Crystal record: Ta2W2CN3 (Fmm2)

This crystal was built from TaWN2 (Pmm2; itself made from WN by substitution) by replacing 25% of the N by C in an ordered pattern.

Structure relaxed by PBE in the program VASP. Relaxed separately: the machine-learned potential MACE-MPA-0.

Computing times, on virtual CPUs of a shared server
Method | k-points | One run
PBE (VASP) | 10×10×10 | 5.1 min on 1 CPU
MACE-MPA-0 | n/a | under 1 s on 1 CPU
One run is the wall time to compute the 8-atom cell from scratch, at fixed geometry with those k-points, plus any analysis of its bands, orbitals and charges, which differs between methods.

The density of states is a broadened average over interpolated bands, and can be 20% or more from the value at the Fermi level itself. The formation energy's elemental references include diamond-cubic C.

The crystal is orthorhombic (Fmm2). Its primitive cell in extended XYZ format, in Å:
8
Lattice="-2.9362 2.867 0 2.9362 2.867 0 0 -2.867 -5.0816" pbc="T T T"
C 0 2.867 -3.376
N 0 0 -3.375
N 1.481 2.867 -0.856
N -1.481 2.867 -0.856
Ta 0 -1.439 -5.081
Ta 0 1.439 -5.081
W -1.468 1.433 -2.545
W 1.468 1.433 -2.545

Property | PBE | MACE-MPA-0
Formation energy (eV/atom) | −0.663 | −0.557
Volume per atom (Å³) | 10.69 | 10.42
Bulk modulus (GPa) | n/a | 343
Density of states within 0.4 eV of E_F (states/eV per atom) | 0.24 | n/a

It has no band gap in PBE, and the states at the Fermi level are mainly W d and Ta d.

At 0 K, MACE-MPA-0 finds no imaginary vibration in a supercell of 64 atoms. Its PBE energy of mixing from TaWN2 and TaWC2 in the Pmm2 structure is −146 meV/atom.